Computed properties of Ag2InAuSn2 (P-4m2)

This crystal was modelled from CuInSn (P42/mmc) by replacing 50% of the In by Au in an ordered pattern, then replacing Cu by Ag.

How was it computed?
r2SCAN: meta-GGA DFT (our DFT code), gave the structure
PBEsol: plane-wave DFT (our DFT code), relaxed for itself
SevenNet-l3i5: machine-learned potential, relaxed for itself

Computing times, on virtual CPUs of a shared AMD EPYC server
Method | k-points | One run
r2SCAN (our DFT code) | 9×9×6 | 82 s on 1 CPU
r2SCAN (VASP) | 9×9×6 | not given
PBEsol (our DFT code) | 9×9×6 | 46 s on 1 CPU
r2SCAN+rVV10 (our DFT code) | 9×9×6 | 57 s on 1 CPU
HSE06 (our DFT code) | 7×7×5 | 61 s on 6 CPUs
HISS (our DFT code) | 7×7×5 | 51 s on 6 CPUs
SevenNet-l3i5 | n/a | under 1 s on 1 CPU
One run is the wall time to compute the 6-atom cell from scratch, at fixed geometry with those k-points, plus any analysis of its bands, orbitals and charges, which differs between methods.

A machine-learned potential finds that this structure, once disturbed, distorts and gains at least 20 meV per atom. The density of states is a broadened average over interpolated bands, and can be 20% or more from the value at the Fermi level itself.

What does the calculation predict?
Formation energy (eV/atom): r2SCAN gives 0.061, PBEsol gives 0.012, SevenNet-l3i5 gives 0.022
Volume per atom (Å³): r2SCAN gives 23.41, PBEsol gives 22.79, SevenNet-l3i5 gives 24.61
Density of states at E_F (states/eV per atom): r2SCAN gives 0.36, PBEsol gives 0.37
Highest phonon at Γ (cm⁻¹): r2SCAN gives 154, SevenNet-l3i5 gives 129

It has no band gap in r2SCAN. It has none in HSE06 or HISS either. BLYP in the program VASP disagrees on the volume per atom, giving 26.66 Å³.

What is known of its stability?
At 0 K, r2SCAN finds a vibration that is very soft or unstable, though local-orbital PBEsol in the program SIESTA finds no imaginary vibration at the zone centre. In r2SCAN it is unstable against its elements.

Where are the atoms?
{"space_group": "P-4m2 (No. 115)", "abc_angstrom": [4.549, 4.549, 6.789], "angles": [90, 90, 90], "sites": [["Ag", "2g", 0, 0.5, 0.2477], ["Au", "1a", 0, 0, 0], ["In", "1d", 0, 0, 0.5], ["Sn", "1b", 0.5, 0.5, 0], ["Sn", "1c", 0.5, 0.5, 0.5]]}